Relaxed structures: Mn6S4SeTe

A uniaxial stress strained Mn6S4SeTe along [001]. Positive strain is tensile. Indices refer to the conventional cell of the ordered crystal (Cm). The atoms and the rest of the lattice relaxed, so that the only stress is the imposed one.

Mn6S4SeTe (Cm), spin-polarized, not the ground state, relaxed in HSE06:
{"group": "Cm", "cell": {"a": 21.467, "b": 4.135, "c": 7.152, "beta": 109.3}, "sites": [["Mn", "2a", 0.0032, 0, 0.9947], ["Mn", "2a", 0.1721, 0.5, 0.0308], ["Mn", "2a", 0.175, 0, 0.4813], ["Mn", "2a", 0.327, 0, 0.993], ["Mn", "2a", 0.3343, 0.5, 0.5041], ["Mn", "2a", 0.4887, 0, 0.4959], ["S", "2a", 0.1263, 0, 0.1221], ["S", "2a", 0.2935, 0.5, 0.1338], ["S", "2a", 0.2954, 0, 0.6244], ["S", "2a", 0.4554, 0.5, 0.6269], ["Se", "2a", 0.455, 0, 0.1157], ["Te", "2a", 0.1241, 0.5, 0.6273]]}

Mn6S4SeTe (Cm), +0.5% uniaxial strain along [001], spin-polarized, not the ground state, relaxed in HSE06:
{"group": "Cm", "cell": {"a": 21.47, "b": 4.125, "c": 7.189, "beta": 109.52}, "sites": [["Mn", "2a", 0.003, 0, 0.0117], ["Mn", "2a", 0.1721, 0.5, 0.3137], ["Mn", "2a", 0.1748, 0, 0.8688], ["Mn", "2a", 0.3269, 0, 0.6612], ["Mn", "2a", 0.3342, 0.5, 0.1646], ["Mn", "2a", 0.4888, 0, 0.4821], ["S", "2a", 0.1263, 0, 0.1303], ["S", "2a", 0.2936, 0.5, 0.4529], ["S", "2a", 0.2955, 0, 0.9662], ["S", "2a", 0.4555, 0.5, 0.2839], ["Se", "2a", 0.4551, 0, 0.794], ["Te", "2a", 0.1243, 0.5, 0.6206]]}

Mn6S4SeTe (Cm), +0.5% uniaxial strain along [001], spin-polarized, not the ground state, relaxed in PBEsol:
{"group": "Cm", "cell": {"a": 20.706, "b": 3.945, "c": 6.932, "beta": 109.36}, "sites": [["Mn", "2a", 0.0023, 0, 0.0176], ["Mn", "2a", 0.1731, 0.5, 0.3029], ["Mn", "2a", 0.1775, 0, 0.8817], ["Mn", "2a", 0.3269, 0, 0.6601], ["Mn", "2a", 0.3304, 0.5, 0.1633], ["Mn", "2a", 0.49, 0, 0.4795], ["S", "2a", 0.1244, 0, 0.129], ["S", "2a", 0.2934, 0.5, 0.4551], ["S", "2a", 0.2961, 0, 0.964], ["S", "2a", 0.4532, 0.5, 0.2838], ["Se", "2a", 0.4558, 0, 0.7922], ["Te", "2a", 0.1267, 0.5, 0.6211]]}

Mn6S4SeTe (Cm), +0.5% uniaxial strain along [001], spin-polarized, not the ground state, relaxed in r2SCAN:
{"group": "Cm", "cell": {"a": 21.338, "b": 4.099, "c": 7.141, "beta": 109.55}, "sites": [["Mn", "2a", 0.003, 0, 0.0121], ["Mn", "2a", 0.1722, 0.5, 0.3129], ["Mn", "2a", 0.1752, 0, 0.8703], ["Mn", "2a", 0.3267, 0, 0.6608], ["Mn", "2a", 0.3341, 0.5, 0.1646], ["Mn", "2a", 0.4885, 0, 0.4815], ["S", "2a", 0.1262, 0, 0.1304], ["S", "2a", 0.2937, 0.5, 0.4529], ["S", "2a", 0.2957, 0, 0.9662], ["S", "2a", 0.4555, 0.5, 0.2837], ["Se", "2a", 0.455, 0, 0.794], ["Te", "2a", 0.1243, 0.5, 0.6206]]}

Mn6S4SeTe (Cm), +1% uniaxial strain along [001], spin-polarized, not the ground state, relaxed in HSE06:
{"group": "Cm", "cell": {"a": 21.435, "b": 4.116, "c": 7.225, "beta": 109.46}, "sites": [["Mn", "2a", 0.0028, 0, 0.0118], ["Mn", "2a", 0.172, 0.5, 0.3139], ["Mn", "2a", 0.1747, 0, 0.8689], ["Mn", "2a", 0.3268, 0, 0.6615], ["Mn", "2a", 0.3341, 0.5, 0.1648], ["Mn", "2a", 0.4888, 0, 0.4825], ["S", "2a", 0.1263, 0, 0.13], ["S", "2a", 0.2937, 0.5, 0.4528], ["S", "2a", 0.2955, 0, 0.966], ["S", "2a", 0.4556, 0.5, 0.2839], ["Se", "2a", 0.4551, 0, 0.7936], ["Te", "2a", 0.1245, 0.5, 0.6205]]}

Mn6S4SeTe (Cm), +1% uniaxial strain along [001], spin-polarized, not the ground state, relaxed in PBEsol:
{"group": "Cm", "cell": {"a": 20.679, "b": 3.937, "c": 6.967, "beta": 109.31}, "sites": [["Mn", "2a", 0.0021, 0, 0.0175], ["Mn", "2a", 0.1731, 0.5, 0.3035], ["Mn", "2a", 0.1774, 0, 0.8817], ["Mn", "2a", 0.3267, 0, 0.6603], ["Mn", "2a", 0.3303, 0.5, 0.1635], ["Mn", "2a", 0.49, 0, 0.48], ["S", "2a", 0.1244, 0, 0.1287], ["S", "2a", 0.2935, 0.5, 0.4547], ["S", "2a", 0.2962, 0, 0.9636], ["S", "2a", 0.4534, 0.5, 0.2837], ["Se", "2a", 0.4558, 0, 0.7918], ["Te", "2a", 0.1269, 0.5, 0.6211]]}

Mn6S4SeTe (Cm), +1% uniaxial strain along [001], spin-polarized, not the ground state, relaxed in r2SCAN:
{"group": "Cm", "cell": {"a": 21.301, "b": 4.09, "c": 7.177, "beta": 109.48}, "sites": [["Mn", "2a", 0.0028, 0, 0.0121], ["Mn", "2a", 0.1722, 0.5, 0.3133], ["Mn", "2a", 0.175, 0, 0.8704], ["Mn", "2a", 0.3266, 0, 0.6611], ["Mn", "2a", 0.334, 0.5, 0.1648], ["Mn", "2a", 0.4885, 0, 0.4819], ["S", "2a", 0.1262, 0, 0.1301], ["S", "2a", 0.2938, 0.5, 0.4527], ["S", "2a", 0.2958, 0, 0.966], ["S", "2a", 0.4556, 0.5, 0.2837], ["Se", "2a", 0.4551, 0, 0.7936], ["Te", "2a", 0.1245, 0.5, 0.6204]]}

Mn6S4SeTe (Cm), +1.5% uniaxial strain along [001], spin-polarized, not the ground state, relaxed in HSE06:
{"group": "Cm", "cell": {"a": 21.399, "b": 4.107, "c": 7.26, "beta": 109.41}, "sites": [["Mn", "2a", 0.0026, 0, 0.0118], ["Mn", "2a", 0.172, 0.5, 0.3142], ["Mn", "2a", 0.1745, 0, 0.869], ["Mn", "2a", 0.3267, 0, 0.6617], ["Mn", "2a", 0.334, 0.5, 0.165], ["Mn", "2a", 0.4888, 0, 0.4829], ["S", "2a", 0.1263, 0, 0.1297], ["S", "2a", 0.2938, 0.5, 0.4526], ["S", "2a", 0.2955, 0, 0.9657], ["S", "2a", 0.4557, 0.5, 0.2838], ["Se", "2a", 0.4552, 0, 0.7932], ["Te", "2a", 0.1247, 0.5, 0.6203]]}

Mn6S4SeTe (Cm), +1.5% uniaxial strain along [001], spin-polarized, not the ground state, relaxed in PBEsol:
{"group": "Cm", "cell": {"a": 20.652, "b": 3.929, "c": 7.001, "beta": 109.28}, "sites": [["Mn", "2a", 0.0019, 0, 0.0175], ["Mn", "2a", 0.1731, 0.5, 0.3041], ["Mn", "2a", 0.1773, 0, 0.8818], ["Mn", "2a", 0.3266, 0, 0.6606], ["Mn", "2a", 0.3303, 0.5, 0.1636], ["Mn", "2a", 0.4899, 0, 0.4805], ["S", "2a", 0.1245, 0, 0.1284], ["S", "2a", 0.2937, 0.5, 0.4544], ["S", "2a", 0.2963, 0, 0.9633], ["S", "2a", 0.4535, 0.5, 0.2835], ["Se", "2a", 0.4559, 0, 0.7914], ["Te", "2a", 0.127, 0.5, 0.621]]}

Mn6S4SeTe (Cm), +1.5% uniaxial strain along [001], spin-polarized, not the ground state, relaxed in r2SCAN:
{"group": "Cm", "cell": {"a": 21.264, "b": 4.081, "c": 7.212, "beta": 109.43}, "sites": [["Mn", "2a", 0.0026, 0, 0.0122], ["Mn", "2a", 0.1721, 0.5, 0.3136], ["Mn", "2a", 0.1749, 0, 0.8704], ["Mn", "2a", 0.3265, 0, 0.6614], ["Mn", "2a", 0.3339, 0.5, 0.1649], ["Mn", "2a", 0.4885, 0, 0.4823], ["S", "2a", 0.1262, 0, 0.1298], ["S", "2a", 0.2939, 0.5, 0.4526], ["S", "2a", 0.2958, 0, 0.9657], ["S", "2a", 0.4557, 0.5, 0.2836], ["Se", "2a", 0.4552, 0, 0.7932], ["Te", "2a", 0.1247, 0.5, 0.6202]]}

Mn6S4SeTe (Cm), +1.5% uniaxial strain along [001], other dimensions held, spin-polarized, not the ground state, relaxed in HSE06:
{"group": "Cm", "cell": {"a": 21.504, "b": 4.135, "c": 7.26, "beta": 109.58}, "sites": [["Mn", "2a", 0.0027, 0, 0.993], ["Mn", "2a", 0.1719, 0.5, 0.0298], ["Mn", "2a", 0.1745, 0, 0.4803], ["Mn", "2a", 0.3269, 0, 0.9918], ["Mn", "2a", 0.334, 0.5, 0.5029], ["Mn", "2a", 0.4888, 0, 0.495], ["S", "2a", 0.1265, 0, 0.1236], ["S", "2a", 0.2937, 0.5, 0.1347], ["S", "2a", 0.2955, 0, 0.6252], ["S", "2a", 0.4556, 0.5, 0.6273], ["Se", "2a", 0.4554, 0, 0.1172], ["Te", "2a", 0.1246, 0.5, 0.6293]]}

Mn6S4SeTe (Cm), +1.5% uniaxial strain along [001], other dimensions held, spin-polarized, not the ground state, relaxed in PBEsol:
{"group": "Cm", "cell": {"a": 20.767, "b": 3.953, "c": 7.001, "beta": 109.67}, "sites": [["Mn", "2a", 0.0021, 0, 0.0176], ["Mn", "2a", 0.1729, 0.5, 0.304], ["Mn", "2a", 0.1772, 0, 0.8811], ["Mn", "2a", 0.3266, 0, 0.6608], ["Mn", "2a", 0.3305, 0.5, 0.1638], ["Mn", "2a", 0.4898, 0, 0.4805], ["S", "2a", 0.1247, 0, 0.1282], ["S", "2a", 0.2936, 0.5, 0.4543], ["S", "2a", 0.2961, 0, 0.9637], ["S", "2a", 0.4537, 0.5, 0.2836], ["Se", "2a", 0.4559, 0, 0.7917], ["Te", "2a", 0.1268, 0.5, 0.6206]]}

Mn6S4SeTe (Cm), +1.5% uniaxial strain along [001], other dimensions held, spin-polarized, not the ground state, relaxed in r2SCAN:
{"group": "Cm", "cell": {"a": 21.363, "b": 4.11, "c": 7.212, "beta": 109.53}, "sites": [["Mn", "2a", 0.0027, 0, 0.9926], ["Mn", "2a", 0.172, 0.5, 0.0307], ["Mn", "2a", 0.1749, 0, 0.4796], ["Mn", "2a", 0.3267, 0, 0.9919], ["Mn", "2a", 0.3339, 0.5, 0.5027], ["Mn", "2a", 0.4885, 0, 0.4949], ["S", "2a", 0.1263, 0, 0.1232], ["S", "2a", 0.2937, 0.5, 0.1349], ["S", "2a", 0.2957, 0, 0.6257], ["S", "2a", 0.4555, 0.5, 0.6274], ["Se", "2a", 0.4553, 0, 0.1171], ["Te", "2a", 0.1246, 0.5, 0.6293]]}
